Crystal record: Tl3CdBi (P21/m)

This crystal was derived from In3SnBi (P21/m) by replacing Sn by Cd, then replacing In by Tl.

How was it computed?
Structure relaxed by PBEsol in our DFT code. Relaxed separately: the machine-learned potential SevenNet-l3i5 and BEEF-vdW (VASP).

Computing times, on virtual CPUs of a shared AMD EPYC server
Method | k-points | One run
PBEsol (our DFT code) | 7×6×3 | 53 s on 1 CPU
BEEF-vdW (VASP) | 7×6×3 | not given
r2SCAN (GPAW) | 7×6×3 | not given
OFR2 (VASP) | 7×6×3 | not given
SevenNet-l3i5 | n/a | under 1 s on 1 CPU
One run is the wall time to compute the 10-atom cell from scratch, at fixed geometry with those k-points, plus any analysis of its bands, orbitals and charges, which differs between methods.

The relaxed crystal lies within 0.1 Å of the higher symmetry Cmcm. In a test of crystals so near a higher symmetry, about one in twenty had stopped over 1 meV per atom short of its minimum. BEEF-vdW is a GGA with nonlocal correlation for dispersion forces, fitted with surface chemistry in mind. The density of states is a broadened average over interpolated bands, and can be 20% or more from the value at the Fermi level itself.

Where are the atoms?
data_Tl3CdBi
_symmetry_space_group_name_H-M 'P21/m'
_symmetry_Int_Tables_number 11
_cell_length_a 5.146
_cell_length_b 5.05
_cell_length_c 11.028
_cell_angle_alpha 90
_cell_angle_beta 103.11
_cell_angle_gamma 90
loop_
_atom_site_label
_atom_site_fract_x
_atom_site_fract_y
_atom_site_fract_z
Tl1 0.0534 0.25 0.1074
Tl2 0.6584 0.25 0.3214
Tl3 0.1551 0.75 0.3147
Cd1 0.2477 0.25 0.4969
Bi1 0.5471 0.75 0.1003

What does the calculation predict?
Property | PBEsol | SevenNet-l3i5 | BEEF-vdW
Formation energy (eV/atom) | 0.017 | −0.009 | n/a
Volume per atom (Å³) | 27.91 | 31.07 | 32.31
Bulk modulus (GPa) | 38 | n/a | n/a
Density of states at E_F (states/eV per atom) | 0.38 | n/a | 0.48
Shear modulus (GPa) | 9 | n/a | n/a

It has no band gap in PBEsol. With 9×8×4 k-points in place of 7×6×3, PBEsol gives a density of states at E_F of 0.46 states/eV per atom. Local-orbital LDA in the program SIESTA has no result, as its relaxation didn't settle in 14 steps. r2SCAN in our DFT code has no result, as its relaxation didn't settle in 14 steps.

What is known of its stability?
At 0 K, PBEsol finds no imaginary vibration at the zone centre, though SevenNet-l3i5 finds a vibration that is very soft or unstable.